Crystal record: MgCaPt2Al2 (P-3m1)

MgCaPt2Al2 was built from MgLaPt2Al2 (P-3m1) by replacing La by Ca.

We optimised the atoms and lattice with plane-wave r2SCAN in our DFT code, keeping the symmetry. For comparison we relaxed it with PBEsol (our DFT code).

Computing times, on virtual CPUs of a shared AMD EPYC server
Method | k-points | One run
r2SCAN (our DFT code) | 9×9×5 | 25 s on 1 CPU
PBEsol (our DFT code) | 9×9×5 | 27 s on 1 CPU
r2SCAN+rVV10 (VASP) | 9×9×5 | not given
mBEEF (VASP) | 9×9×5 | not given
HSE06 (our DFT code) | 7×7×4 | 51 s on 2 CPUs
HSE12s+SOC (our DFT code) | 7×7×4 | 1.9 min on 8 CPUs
One run is the wall time to compute the 6-atom cell from scratch, at fixed geometry with those k-points, plus any analysis of its bands, orbitals and charges, which differs between methods.

The plasma energy is the unscreened one, from the bands' slopes on the Fermi surface, which was sampled on a fine grid of its own, and not on the k-mesh. It is not the plasmon's energy, which is shifted by transitions between bands. Among metals that have been measured, Drude fits to optical data mostly come within 10% of such values for simple and noble metals. They are up to about 40% lower for transition metals and their compounds, and lower still for strongly correlated ones. The mean over directions is a root mean square, and can be far from the value in any one direction: here the values in the basal plane and along c differ by a factor of up to 1.6. Spin-orbit coupling can matter with Pt: in tests on metals with 5d elements, it lowered the plasma energy by 5% typically and 17% at most. The resistivity is only the part that phonons cause in a perfect, ordered crystal, by the Boltzmann equation with harmonic phonons and no thermal expansion. In tests, half of 74 compounds measured 1.1 to 2 times r2SCAN's value, or 1.2 to 2.1 times PBEsol's, in part from their defects. A quarter measured more, carbides often several times as much, and a few about a third less than was computed. Spin-orbit coupling is left out, and can matter with Pt: in tests with Ta, W, Re, Ir and Pt, leaving it out put the resistivity 4 to 36% low. The mean over directions is the inverse of the mean conductivity, and is near a polycrystal's value.

Method | Formation energy (eV/atom) | Volume per atom (Å³) | Resistivity from phonons at 300 K (mean over directions), in μΩ cm | Drude plasma energy (mean over directions), in eV
r2SCAN | −0.953 | 19.00 | 13.9 | 5.84
PBEsol | −0.858 | 18.55 | 14.3 | 5.92

It has no band gap in r2SCAN. It has none in HSE06 or HSE12s+SOC either.

At 0 K, r2SCAN finds no imaginary vibration in a supercell of 192 atoms.

Trigonal, P-3m1 (No. 164), with a = 4.368 Å, c = 6.899 Å
Mg 1b (0, 0, 1/2)
Al 2d (2/3, 1/3, 0.313)
Ca 1a (0, 0, 0)
Pt 2d (1/3, 2/3, 0.303)